Relaxed structures: Zn2Ge3O8

The outermost plane of Zn on both faces of a (100) film of Zn2Ge3O8 was replaced by Mg, Cu or Cd. The film has 26 atoms in its cell. They relaxed, at the in-plane lattice that an earlier step gave it.

A (100) film of Zn2Ge3O8, about 10 Å thick (on the ordered crystal's own axes), relaxed in PBEsol:
26
Lattice="4.9496 0 0 0 5.7064 0 0 0 21.7495" pbc="T T F"
Zn 0.982 0 7.138
O 2.826 0 7.407
O 0.064 1.574 7.414
O 0.064 4.133 7.414
O 2.598 2.853 7.511
Ge 0.966 2.853 8.426
Ge 3.464 1.404 8.492
Ge 3.464 4.302 8.492
O 4.148 0 9.514
O 4.309 2.853 9.461
O 1.861 1.549 9.563
O 1.861 4.158 9.563
Zn 0.88 0 10.503
Zn 2.023 2.853 11.247
O 1.041 1.304 12.187
O 3.704 2.853 12.235
O 1.041 4.402 12.187
O 3.543 0 12.289
Ge 1.936 0 13.324
Ge 4.388 1.449 13.258
Ge 4.388 4.257 13.258
O 0.305 0 14.238
O 2.839 1.279 14.336
O 0.076 2.853 14.343
O 2.839 4.427 14.336
Zn 1.92 2.853 14.612

A (100) film of Zn2Ge3O8, about 10 Å thick (on the ordered crystal's own axes), relaxed in r2SCAN:
26
Lattice="4.9496 0 0 0 5.7064 0 0 0 21.7495" pbc="T T F"
Zn 0.987 0 7.105
O 2.828 0 7.422
O 0.071 1.57 7.435
O 0.071 4.137 7.435
O 2.602 2.853 7.527
Ge 0.971 2.853 8.429
Ge 3.468 1.403 8.496
Ge 3.468 4.303 8.496
O 4.15 0 9.508
O 4.313 2.853 9.452
O 1.867 1.551 9.554
O 1.867 4.156 9.554
Zn 0.884 0 10.502
Zn 2.018 2.853 11.247
O 1.035 1.303 12.195
O 3.702 2.853 12.241
O 1.035 4.404 12.195
O 3.539 0 12.298
Ge 1.931 0 13.321
Ge 4.384 1.45 13.254
Ge 4.384 4.256 13.254
O 0.3 0 14.223
O 2.831 1.284 14.314
O 0.074 2.853 14.328
O 2.831 4.423 14.314
Zn 1.915 2.853 14.645

A (100) film of Zn2Ge3O8, about 10 Å thick (on the ordered crystal's own axes), with Mg for the outermost Zn, relaxed in PBEsol:
26
Lattice="4.9496 0 0 0 5.7064 0 0 0 20.4747" pbc="T T F"
Mg 0.971 0 6.364
O 2.816 0 6.767
O 0.057 1.566 6.791
O 0.057 4.141 6.791
O 2.58 2.853 6.864
Ge 0.947 2.853 7.793
Ge 3.458 1.402 7.854
Ge 3.458 4.305 7.854
O 4.29 2.853 8.828
O 4.135 0 8.883
O 1.852 1.549 8.922
O 1.852 4.157 8.922
Zn 0.87 0 9.868
Zn 2.033 2.853 10.607
O 3.562 0 11.646
O 1.051 1.304 11.553
O 3.717 2.853 11.592
O 1.051 4.402 11.553
Ge 4.394 1.452 12.62
Ge 4.394 4.255 12.62
Ge 1.955 0 12.682
O 0.323 0 13.611
O 2.845 1.288 13.684
O 0.087 2.853 13.708
O 2.845 4.419 13.684
Mg 1.931 2.853 14.111

A (100) film of Zn2Ge3O8, about 10 Å thick (on the ordered crystal's own axes), with Mg for the outermost Zn, relaxed in r2SCAN:
26
Lattice="4.9496 0 0 0 5.7064 0 0 0 20.4747" pbc="T T F"
Mg 0.979 0 6.349
O 2.814 0 6.783
O 0.07 1.558 6.809
O 0.07 4.148 6.809
O 2.59 2.853 6.879
Ge 0.956 2.853 7.794
Ge 3.465 1.4 7.859
Ge 3.465 4.306 7.859
O 4.299 2.853 8.818
O 4.139 0 8.878
O 1.862 1.552 8.915
O 1.862 4.154 8.915
Zn 0.878 0 9.865
Zn 2.024 2.853 10.61
O 1.041 1.301 11.56
O 3.713 2.853 11.597
O 1.041 4.405 11.56
O 3.553 0 11.657
Ge 4.387 1.453 12.616
Ge 4.387 4.253 12.616
Ge 1.946 0 12.68
O 0.313 0 13.596
O 2.833 1.295 13.665
O 0.088 2.853 13.691
O 2.833 4.411 13.665
Mg 1.923 2.853 14.126

A (100) film of Zn2Ge3O8, about 10 Å thick (on the ordered crystal's own axes), with Cu for the outermost Zn, spin-polarized, relaxed in PBEsol:
26
Lattice="4.9496 0 0 0 5.7064 0 0 0 20.4747" pbc="T T F"
Cu 0.974 0 6.395
O 2.81 0 6.772
O 0.07 1.565 6.77
O 0.07 4.142 6.77
O 2.598 2.853 6.877
Ge 0.972 2.853 7.806
Ge 3.455 1.4 7.855
Ge 3.455 4.306 7.855
O 4.309 2.853 8.82
O 4.142 0 8.878
O 1.862 1.554 8.933
O 1.862 4.153 8.933
Zn 0.884 0 9.841
Zn 2.019 2.853 10.633
O 1.04 1.299 11.542
O 1.04 4.407 11.542
O 3.71 2.853 11.597
O 3.543 0 11.655
Ge 4.397 1.453 12.62
Ge 4.397 4.253 12.62
Ge 1.93 0 12.669
O 0.304 0 13.598
O 2.832 1.288 13.704
O 0.093 2.853 13.703
O 2.832 4.418 13.704
Cu 1.929 2.853 14.079

A (100) film of Zn2Ge3O8, about 10 Å thick (on the ordered crystal's own axes), with Cu for the outermost Zn, spin-polarized, relaxed in r2SCAN:
26
Lattice="4.9496 0 0 0 5.7064 0 0 0 20.4747" pbc="T T F"
Cu 1.018 0 6.441
O 2.861 0 6.771
O 0.071 1.537 6.801
O 0.071 4.169 6.801
O 2.604 2.853 6.89
Ge 0.98 2.853 7.798
Ge 3.466 1.394 7.861
Ge 3.466 4.312 7.861
O 4.32 2.853 8.801
O 4.137 0 8.893
O 1.87 1.553 8.92
O 1.87 4.153 8.92
Zn 0.889 0 9.848
Zn 2.014 2.853 10.627
O 1.033 1.3 11.554
O 3.715 2.853 11.582
O 1.033 4.407 11.554
O 3.532 0 11.674
Ge 4.386 1.459 12.614
Ge 4.386 4.247 12.614
Ge 1.923 0 12.676
O 0.298 0 13.585
O 2.831 1.316 13.674
O 0.042 2.853 13.704
O 2.831 4.391 13.674
Cu 1.884 2.853 14.034

A (100) film of Zn2Ge3O8, about 10 Å thick (on the ordered crystal's own axes), with Cd for the outermost Zn, relaxed in PBEsol:
26
Lattice="4.9496 0 0 0 5.7064 0 0 0 20.4747" pbc="T T F"
Cd 0.982 0 6.005
O 2.919 0 6.732
O 0.031 1.62 6.791
O 0.031 4.087 6.791
O 2.572 2.853 6.87
Ge 0.959 2.853 7.813
Ge 3.46 1.404 7.863
Ge 3.46 4.303 7.863
O 4.293 2.853 8.843
O 4.127 0 8.89
O 1.857 1.546 8.925
O 1.857 4.16 8.925
Zn 0.874 0 9.842
Zn 2.028 2.853 10.632
O 1.045 1.307 11.55
O 1.045 4.399 11.55
O 3.559 0 11.631
O 3.725 2.853 11.585
Ge 4.392 1.45 12.612
Ge 4.392 4.257 12.612
Ge 1.943 0 12.661
O 0.33 0 13.604
O 2.872 1.233 13.684
O 4.933 2.853 13.743
O 2.872 4.473 13.684
Cd 1.92 2.853 14.47

A (100) film of Zn2Ge3O8, about 10 Å thick (on the ordered crystal's own axes), with Cd for the outermost Zn, relaxed in r2SCAN:
26
Lattice="4.9496 0 0 0 5.7064 0 0 0 20.4747" pbc="T T F"
Cd 0.978 0 5.97
O 2.906 0 6.75
O 0.036 1.611 6.813
O 0.036 4.096 6.813
O 2.572 2.853 6.882
Ge 0.958 2.853 7.815
Ge 3.459 1.402 7.866
Ge 3.459 4.304 7.866
O 4.291 2.853 8.834
O 4.125 0 8.884
O 1.859 1.549 8.916
O 1.859 4.157 8.916
Zn 0.876 0 9.841
Zn 2.027 2.853 10.634
O 3.561 0 11.641
O 1.044 1.304 11.559
O 3.727 2.853 11.591
O 1.044 4.402 11.559
Ge 4.393 1.451 12.609
Ge 4.393 4.255 12.609
Ge 1.944 0 12.66
O 0.331 0 13.593
O 2.867 1.243 13.662
O 4.946 2.853 13.725
O 2.867 4.464 13.662
Cd 1.925 2.853 14.505
